Relaxed structures: Ga3SiCN3

In Ga3SiCN3, every Si atom was replaced by Ge or Sn. Each began in the structure of Ga3SiCN3, and the atoms and the lattice relaxed within its symmetry.

Ga3SiCN3 (Pm), relaxed in r2SCAN+D3(BJ)-ATM (our DFT code):
{"group": "Pm", "cell": {"a": 5.13, "b": 3.138, "c": 5.445, "beta": 90.33}, "sites": [["C", "1a", 0.1172, 0, 0.3496], ["Ga", "1a", 0.5043, 0, 0.3326], ["Ga", "1a", 0, 0, 0], ["Ga", "1b", 0.4998, 0.5, 0.8253], ["N", "1a", 0.6195, 0, 0.9938], ["N", "1b", 0.116, 0.5, 0.8092], ["N", "1b", 0.6553, 0.5, 0.4992], ["Si", "1b", 0.0028, 0.5, 0.4991]]}

Ga3SiCN3 (Pm), relaxed in mBEEF (VASP):
{"group": "Pm", "cell": {"a": 5.139, "b": 3.141, "c": 5.455, "beta": 90.45}, "sites": [["C", "1a", 0.1166, 0, 0.347], ["Ga", "1a", 0.0004, 0, 0.9971], ["Ga", "1a", 0.5023, 0, 0.3339], ["Ga", "1b", 0.5001, 0.5, 0.8293], ["N", "1a", 0.6207, 0, 0.996], ["N", "1b", 0.1169, 0.5, 0.8071], ["N", "1b", 0.6553, 0.5, 0.5011], ["Si", "1b", 0.0025, 0.5, 0.4974]]}

Ga3GeCN3 (Pm), relaxed in r2SCAN (our DFT code):
{"group": "Pm", "cell": {"a": 5.216, "b": 3.195, "c": 5.531, "beta": 90.13}, "sites": [["C", "1a", 0.1232, 0, 0.3383], ["Ga", "1a", 0.5044, 0, 0.3302], ["Ga", "1a", 0.9997, 0, 0.9986], ["Ga", "1b", 0.5007, 0.5, 0.8297], ["Ge", "1b", 0.0045, 0.5, 0.4961], ["N", "1a", 0.6228, 0, 0.9935], ["N", "1b", 0.1209, 0.5, 0.8225], ["N", "1b", 0.6384, 0.5, 0.4999]]}

Ga3GeCN3 (Pm), relaxed in PBEsol (our DFT code):
{"group": "Pm", "cell": {"a": 5.216, "b": 3.195, "c": 5.53, "beta": 90.12}, "sites": [["C", "1a", 0.1235, 0, 0.3379], ["Ga", "1a", 0.5042, 0, 0.3302], ["Ga", "1a", 0.9997, 0, 0.9987], ["Ga", "1b", 0.5006, 0.5, 0.8297], ["Ge", "1b", 0.0047, 0.5, 0.496], ["N", "1a", 0.6229, 0, 0.9936], ["N", "1b", 0.1211, 0.5, 0.823], ["N", "1b", 0.638, 0.5, 0.4998]]}

Ga3GeCN3 (Pm), relaxed in r2SCAN+D3(BJ)-ATM (our DFT code):
{"group": "Pm", "cell": {"a": 5.204, "b": 3.188, "c": 5.52, "beta": 90.13}, "sites": [["C", "1a", 0.1233, 0, 0.3383], ["Ga", "1a", 0.5044, 0, 0.3302], ["Ga", "1a", 0.9997, 0, 0.9987], ["Ga", "1b", 0.5007, 0.5, 0.8297], ["Ge", "1b", 0.0046, 0.5, 0.4961], ["N", "1a", 0.6228, 0, 0.9935], ["N", "1b", 0.1209, 0.5, 0.8226], ["N", "1b", 0.6384, 0.5, 0.4999]]}

Ga3GeCN3 (Pm), relaxed in mBEEF (VASP):
{"group": "Pm", "cell": {"a": 5.193, "b": 3.197, "c": 5.517, "beta": 90.23}, "sites": [["C", "1a", 0.1238, 0, 0.3395], ["Ga", "1a", 0.0013, 0, 0.0004], ["Ga", "1a", 0.507, 0, 0.3294], ["Ga", "1b", 0.5004, 0.5, 0.8301], ["Ge", "1b", 0.002, 0.5, 0.4945], ["N", "1a", 0.6232, 0, 0.9932], ["N", "1b", 0.1195, 0.5, 0.8218], ["N", "1b", 0.6376, 0.5, 0.5]]}

Ga3SnCN3 (Pm), relaxed in PBEsol (our DFT code):
{"group": "Pm", "cell": {"a": 5.348, "b": 3.304, "c": 5.686, "beta": 90.29}, "sites": [["C", "1a", 0.1356, 0, 0.6836], ["Ga", "1a", 0.0014, 0, 0.0015], ["Ga", "1a", 0.5025, 0, 0.6749], ["Ga", "1b", 0.501, 0.5, 0.1633], ["N", "1a", 0.629, 0, 0.0085], ["N", "1b", 0.1292, 0.5, 0.1566], ["N", "1b", 0.6113, 0.5, 0.4989], ["Sn", "1b", 0.0048, 0.5, 0.5038]]}

Ga3SnCN3 (Pm), relaxed in r2SCAN+D3(BJ)-ATM (our DFT code):
{"group": "Pm", "cell": {"a": 5.338, "b": 3.3, "c": 5.678, "beta": 90.29}, "sites": [["C", "1a", 0.1353, 0, 0.6835], ["Ga", "1a", 0.0017, 0, 0.0015], ["Ga", "1a", 0.5024, 0, 0.6749], ["Ga", "1b", 0.501, 0.5, 0.1632], ["N", "1a", 0.6291, 0, 0.0084], ["N", "1b", 0.1292, 0.5, 0.157], ["N", "1b", 0.6114, 0.5, 0.4987], ["Sn", "1b", 0.0047, 0.5, 0.5039]]}

Ga3SnCN3 (Pm), relaxed in mBEEF (VASP):
{"group": "Pm", "cell": {"a": 5.376, "b": 3.3, "c": 5.69, "beta": 90.07}, "sites": [["C", "1a", 0.1352, 0, 0.6845], ["Ga", "1a", 0.0003, 0, 0.0013], ["Ga", "1a", 0.4988, 0, 0.6748], ["Ga", "1b", 0.503, 0.5, 0.1635], ["N", "1a", 0.63, 0, 0.0071], ["N", "1b", 0.1308, 0.5, 0.157], ["N", "1b", 0.6117, 0.5, 0.4984], ["Sn", "1b", 0.0048, 0.5, 0.5046]]}

Ga3GeCN3 (Pm), held on the lattice of Ga3SiCN3, relaxed in r2SCAN (our DFT code):
{"group": "Pm", "cell": {"a": 5.141, "b": 3.145, "c": 5.456, "beta": 90.33}, "sites": [["C", "1a", 0.1236, 0, 0.3382], ["Ga", "1a", 0.5043, 0, 0.3299], ["Ga", "1a", 0.9999, 0, 0.9988], ["Ga", "1b", 0.5002, 0.5, 0.8294], ["Ge", "1b", 0.0046, 0.5, 0.4958], ["N", "1a", 0.623, 0, 0.9938], ["N", "1b", 0.121, 0.5, 0.8229], ["N", "1b", 0.6381, 0.5, 0.5002]]}

Ga3GeCN3 (Pm), held on the lattice of Ga3SiCN3, relaxed in PBEsol (our DFT code):
{"group": "Pm", "cell": {"a": 5.143, "b": 3.146, "c": 5.454, "beta": 90.33}, "sites": [["C", "1a", 0.1239, 0, 0.3378], ["Ga", "1a", 0.5042, 0, 0.3298], ["Ga", "1a", 0.9999, 0, 0.9989], ["Ga", "1b", 0.5, 0.5, 0.8294], ["Ge", "1b", 0.0048, 0.5, 0.4957], ["N", "1a", 0.6232, 0, 0.9938], ["N", "1b", 0.1212, 0.5, 0.8235], ["N", "1b", 0.6377, 0.5, 0.5]]}

Ga3GeCN3 (Pm), held on the lattice of Ga3SiCN3, relaxed in r2SCAN+D3(BJ)-ATM (our DFT code):
{"group": "Pm", "cell": {"a": 5.13, "b": 3.138, "c": 5.445, "beta": 90.33}, "sites": [["C", "1a", 0.1237, 0, 0.3381], ["Ga", "1a", 0.5043, 0, 0.3298], ["Ga", "1a", 0.9999, 0, 0.9988], ["Ga", "1b", 0.5001, 0.5, 0.8294], ["Ge", "1b", 0.0046, 0.5, 0.4958], ["N", "1a", 0.623, 0, 0.9938], ["N", "1b", 0.121, 0.5, 0.823], ["N", "1b", 0.6381, 0.5, 0.5002]]}

Ga3GeCN3 (Pm), held on the lattice of Ga3SiCN3, relaxed in mBEEF (VASP):
{"group": "Pm", "cell": {"a": 5.139, "b": 3.141, "c": 5.454, "beta": 90.45}, "sites": [["C", "1a", 0.1224, 0, 0.3385], ["Ga", "1a", 0.001, 0, 0.9975], ["Ga", "1a", 0.5025, 0, 0.3298], ["Ga", "1b", 0.5014, 0.5, 0.8296], ["Ge", "1b", 0.0016, 0.5, 0.497], ["N", "1a", 0.6249, 0, 0.9939], ["N", "1b", 0.1228, 0.5, 0.8223], ["N", "1b", 0.6381, 0.5, 0.5004]]}
